Relaxed structures: CaGa3Al

One point defect at a time was put into CaGa3Al: Al vacancy; Ga-on-Al antisite; Ca vacancy. The perfect cell has 25 atoms. Its lattice was held, and the atoms relaxed.

CaGa3Al (I4mm), relaxed in PBEsol (GPAW):
{"group": "I4mm", "cell": {"a": 4.342, "c": 10.746}, "sites": [["Al", "2a", 0, 0, 0.3773], ["Ca", "2a", 0, 0, 0.0007], ["Ga", "2a", 0, 0, 0.6088], ["Ga", "4b", 0, 0.5, 0.2438]]}

A neutral Al vacancy in CaGa3Al (I4mm), 25-atom cell, relaxed in r2SCAN (our DFT code):
{"group": "I4", "cell": {"a": 9.711, "c": 10.703}, "sites": [["Al", "8c", 0.1079, 0.3007, 0.1252], ["Ca", "2a", 0, 0, 0.0084], ["Ca", "8c", 0.1006, 0.301, 0.5011], ["Ga", "2a", 0, 0, 0.4203], ["Ga", "4b", 0, 0.5, 0.257], ["Ga", "8c", 0.0901, 0.8211, 0.7398], ["Ga", "8c", 0.0945, 0.8046, 0.2613], ["Ga", "8c", 0.0992, 0.2951, 0.8882]]}

A neutral Al vacancy in CaGa3Al (I4mm), 25-atom cell, relaxed in PBEsol (GPAW):
{"group": "I4", "cell": {"a": 9.708, "c": 10.746}, "sites": [["Al", "8c", 0.1055, 0.2962, 0.1245], ["Ca", "2a", 0, 0, 0.0036], ["Ca", "8c", 0.1017, 0.3075, 0.4999], ["Ga", "2a", 0, 0, 0.4482], ["Ga", "4b", 0, 0.5, 0.2555], ["Ga", "8c", 0.0899, 0.8221, 0.7314], ["Ga", "8c", 0.0926, 0.8101, 0.2689], ["Ga", "8c", 0.099, 0.292, 0.8858]]}

A neutral Ga-on-Al antisite in CaGa3Al (I4mm), 25-atom cell, relaxed in r2SCAN (our DFT code):
{"group": "I4", "cell": {"a": 9.711, "c": 10.703}, "sites": [["Al", "8c", 0.1009, 0.2999, 0.1239], ["Ca", "2a", 0, 0, 0.0017], ["Ca", "8c", 0.0989, 0.2989, 0.4996], ["Ga", "2a", 0, 0, 0.3898], ["Ga", "2a", 0, 0, 0.6192], ["Ga", "4b", 0, 0.5, 0.2564], ["Ga", "8c", 0.0991, 0.8022, 0.7546], ["Ga", "8c", 0.0991, 0.2984, 0.8912], ["Ga", "8c", 0.0998, 0.7987, 0.2568]]}

A neutral Ga-on-Al antisite in CaGa3Al (I4mm), 25-atom cell, relaxed in PBEsol (GPAW):
{"group": "I4", "cell": {"a": 9.708, "c": 10.746}, "sites": [["Al", "8c", 0.1008, 0.2999, 0.123], ["Ca", "2a", 0, 0, 0.002], ["Ca", "8c", 0.0991, 0.2992, 0.5002], ["Ga", "2a", 0, 0, 0.39], ["Ga", "2a", 0, 0, 0.6187], ["Ga", "4b", 0, 0.5, 0.2566], ["Ga", "8c", 0.099, 0.2984, 0.8911], ["Ga", "8c", 0.0992, 0.8021, 0.7545], ["Ga", "8c", 0.0999, 0.7988, 0.257]]}

A neutral Ca vacancy in CaGa3Al (I4mm), 25-atom cell, relaxed in r2SCAN (our DFT code):
{"group": "I4", "cell": {"a": 9.711, "c": 10.703}, "sites": [["Al", "2a", 0, 0, 0.623], ["Al", "8c", 0.0979, 0.2925, 0.1205], ["Ca", "8c", 0.0991, 0.301, 0.5015], ["Ga", "2a", 0, 0, 0.3925], ["Ga", "4b", 0, 0.5, 0.2533], ["Ga", "8c", 0.0982, 0.2968, 0.8908], ["Ga", "8c", 0.0999, 0.7987, 0.2584], ["Ga", "8c", 0.1005, 0.7987, 0.7555]]}

A neutral Ca vacancy in CaGa3Al (I4mm), 25-atom cell, relaxed in PBEsol (GPAW):
{"group": "I4", "cell": {"a": 9.708, "c": 10.746}, "sites": [["Al", "2a", 0, 0, 0.6227], ["Al", "8c", 0.0975, 0.2921, 0.12], ["Ca", "8c", 0.0986, 0.3007, 0.5019], ["Ga", "2a", 0, 0, 0.3927], ["Ga", "4b", 0, 0.5, 0.2532], ["Ga", "8c", 0.0973, 0.2963, 0.8907], ["Ga", "8c", 0.1002, 0.7983, 0.2594], ["Ga", "8c", 0.1013, 0.798, 0.7546]]}
